Relaxed structures: Co2Ge3O8

Films of Co2Ge3O8 with (100) faces were cut to different thicknesses. Each has the bulk's composition, and bare surfaces. Indices refer to the conventional cell of the ordered crystal (C2/m). The in-plane lattice was held at the bulk's, and all atoms relaxed.

The (100) surface of Co2Ge3O8 (C2/m), 4.8 Å film, spin-polarized, relaxed in HSE06:
13
Lattice="4.8983 0 0 0 5.7215 0 0 0 16.9078" pbc="T T F"
Co 0.757 0 6.847
O 2.591 0 7.367
O 4.765 1.55 7.439
O 4.765 4.172 7.439
O 2.358 2.861 7.483
Ge 3.202 1.416 8.454
Ge 0.753 2.861 8.454
Ge 3.202 4.305 8.454
O 4.046 2.861 9.425
O 3.813 0 9.541
O 1.639 1.55 9.469
O 1.639 4.172 9.469
Co 0.749 0 10.061

The (100) surface of Co2Ge3O8 (C2/m), 4.8 Å film, spin-polarized, relaxed in PBEsol:
13
Lattice="4.9245 0 0 0 5.7311 0 0 0 16.9078" pbc="T T F"
Co 0.785 0 7.221
O 2.621 0 7.352
O 4.78 1.576 7.402
O 4.78 4.156 7.402
O 2.37 2.866 7.456
Ge 3.219 1.439 8.454
Ge 0.757 2.866 8.454
Ge 3.219 4.292 8.454
O 1.659 1.576 9.506
O 4.068 2.866 9.452
O 1.659 4.156 9.506
O 3.817 0 9.556
Co 0.729 0 9.686

The (100) surface of Co2Ge3O8 (C2/m), 4.8 Å film, spin-polarized, relaxed in r2SCAN:
13
Lattice="4.905 0 0 0 5.7301 0 0 0 16.9078" pbc="T T F"
Co 0.764 0 6.865
O 2.599 0 7.357
O 4.772 1.547 7.434
O 4.772 4.183 7.434
O 2.36 2.865 7.478
Ge 3.206 1.416 8.454
Ge 0.754 2.865 8.454
Ge 3.206 4.314 8.454
O 4.052 2.865 9.43
O 1.641 1.547 9.474
O 1.641 4.183 9.474
O 3.814 0 9.551
Co 0.743 0 10.042

The (100) surface of Co2Ge3O8 (C2/m), 9.5 Å film, spin-polarized, relaxed in HSE06:
26
Lattice="4.8983 0 0 0 5.7215 0 0 0 21.6751" pbc="T T F"
Co 0.712 0 6.86
O 2.537 0 7.383
O 4.722 1.566 7.383
O 4.722 4.156 7.383
O 2.332 2.861 7.475
Ge 0.713 2.861 8.362
Ge 3.183 1.402 8.456
Ge 3.183 4.319 8.456
O 4.029 2.861 9.391
O 3.868 0 9.455
O 1.596 1.567 9.5
O 1.596 4.154 9.5
Co 0.684 0 10.444
Co 1.574 2.861 11.231
O 0.663 1.294 12.175
O 3.289 2.861 12.22
O 0.663 4.428 12.175
O 3.128 0 12.284
Ge 3.975 1.459 13.219
Ge 3.975 4.263 13.219
Ge 1.546 0 13.313
O 4.825 0 14.2
O 2.435 1.295 14.292
O 4.62 2.861 14.292
O 2.435 4.427 14.292
Co 1.546 2.861 14.815

The (100) surface of Co2Ge3O8 (C2/m), 9.5 Å film, spin-polarized, relaxed in PBEsol:
26
Lattice="4.9245 0 0 0 5.7311 0 0 0 21.6751" pbc="T T F"
Co 0.818 0 6.952
O 2.618 0 7.44
O 4.845 1.539 7.421
O 4.845 4.192 7.421
O 2.446 2.866 7.517
Ge 0.808 2.866 8.395
Ge 3.288 1.405 8.524
Ge 3.288 4.326 8.524
O 3.984 0 9.542
O 4.156 2.866 9.46
O 1.679 1.568 9.573
O 1.679 4.163 9.573
Co 0.775 0 10.423
Co 1.496 2.866 11.252
O 0.592 1.298 12.102
O 3.211 2.866 12.133
O 0.592 4.433 12.102
O 3.039 0 12.215
Ge 3.908 1.46 13.151
Ge 3.908 4.271 13.151
Ge 1.463 0 13.28
O 4.749 0 14.158
O 4.578 2.866 14.235
O 2.35 1.327 14.254
O 2.35 4.404 14.254
Co 1.453 2.866 14.724

The (100) surface of Co2Ge3O8 (C2/m), 9.5 Å film, spin-polarized, relaxed in r2SCAN:
26
Lattice="4.905 0 0 0 5.7301 0 0 0 21.6751" pbc="T T F"
Co 0.783 0 6.87
O 2.588 0 7.41
O 4.787 1.54 7.408
O 4.787 4.19 7.408
O 2.399 2.865 7.493
Ge 0.773 2.865 8.37
Ge 3.242 1.401 8.495
Ge 3.242 4.329 8.495
O 4.108 2.865 9.419
O 3.92 0 9.504
O 1.649 1.571 9.526
O 1.649 4.159 9.526
Co 0.751 0 10.432
Co 1.511 2.865 11.243
O 0.613 1.294 12.149
O 0.613 4.436 12.149
O 3.247 2.865 12.171
O 3.059 0 12.256
Ge 3.924 1.464 13.18
Ge 3.924 4.266 13.18
Ge 1.489 0 13.305
O 4.767 0 14.182
O 2.38 1.325 14.267
O 4.579 2.865 14.265
O 2.38 4.405 14.267
Co 1.478 2.865 14.805
